Computed properties of Sc2GaAl2N5 (I-4m2)

Sc2GaAl2N5 was built from In2GaAl2P5 (I-4m2; itself made from InP by substitution) by replacing P by N, then replacing In by Sc.

Method
The geometry is from r2SCAN (our DFT code, 500 eV cutoff) under symmetry constraints. Single-point runs followed with the hybrid HSE06 (VASP). Values from PBEsol (our DFT code) and the machine-learned potential PET-OMAD-S+D3(BJ) follow a separate relaxation.

Computing times, on virtual CPUs of a shared AMD EPYC server
Method | k-points | One run
r2SCAN (our DFT code) | 8×8×8 | 59 s on 1 CPU
PBEsol (our DFT code) | 8×8×8 | 28 s on 1 CPU
TM (VASP) | 8×8×8 | not given
revTPSS (VASP) | 8×8×8 | not given
HISS (our DFT code) | 4×4×4 | 65 s on 1 CPU
HSE06 (VASP) | 4×4×4 | not given
PET-OMAD-S+D3(BJ) | n/a | under 1 s on 1 CPU
One run is the wall time to compute the 10-atom cell from scratch, at fixed geometry with those k-points, plus any analysis of its bands, orbitals and charges, which differs between methods.

Structure
Tetragonal, I-4m2 (No. 119), with a = 3.249 Å, c = 23.033 Å
Al 4e (0, 0, 0.2053)
N 4f (0, 1/2, 0.1604), 4f (1/2, 0, 0.0485), 2d (1/2, 0, 1/4)
Ga 2a (0, 0, 0)
Sc 4e (0, 0, 0.3958)

Sc has 4 N at 2.07 to 2.08 Å; Al has 4 N at 1.92 to 1.93 Å; Ga has 4 N at 1.97 Å.

Stability
At 0 K, r2SCAN finds no imaginary vibration at the zone centre.

Properties
Property | Method and value
Band gap (eV) | r2SCAN gives 2.93, HSE06 gives 3.65, PBEsol gives 2.43
Formation energy (eV/atom) | r2SCAN gives −1.423, PBEsol gives −1.292, PET-OMAD-S+D3(BJ) gives −1.395
Volume per atom (Å³) | r2SCAN gives 12.16, PBEsol gives 12.10, PET-OMAD-S+D3(BJ) gives 11.85
Mean static permittivity | r2SCAN gives 10.6, PBEsol gives 11.2
Bulk modulus (GPa) | PBEsol gives 172, PET-OMAD-S+D3(BJ) gives 175
Harmonic-mean electron mass (m_e) | r2SCAN gives 0.460, PBEsol gives 0.442
Harmonic-mean hole mass (m_e) | r2SCAN gives 1.29, PBEsol gives 1.29

In r2SCAN the gap is indirect; the valence edge is mainly N p; the conduction edge is mainly Sc d, Al p and Ga p.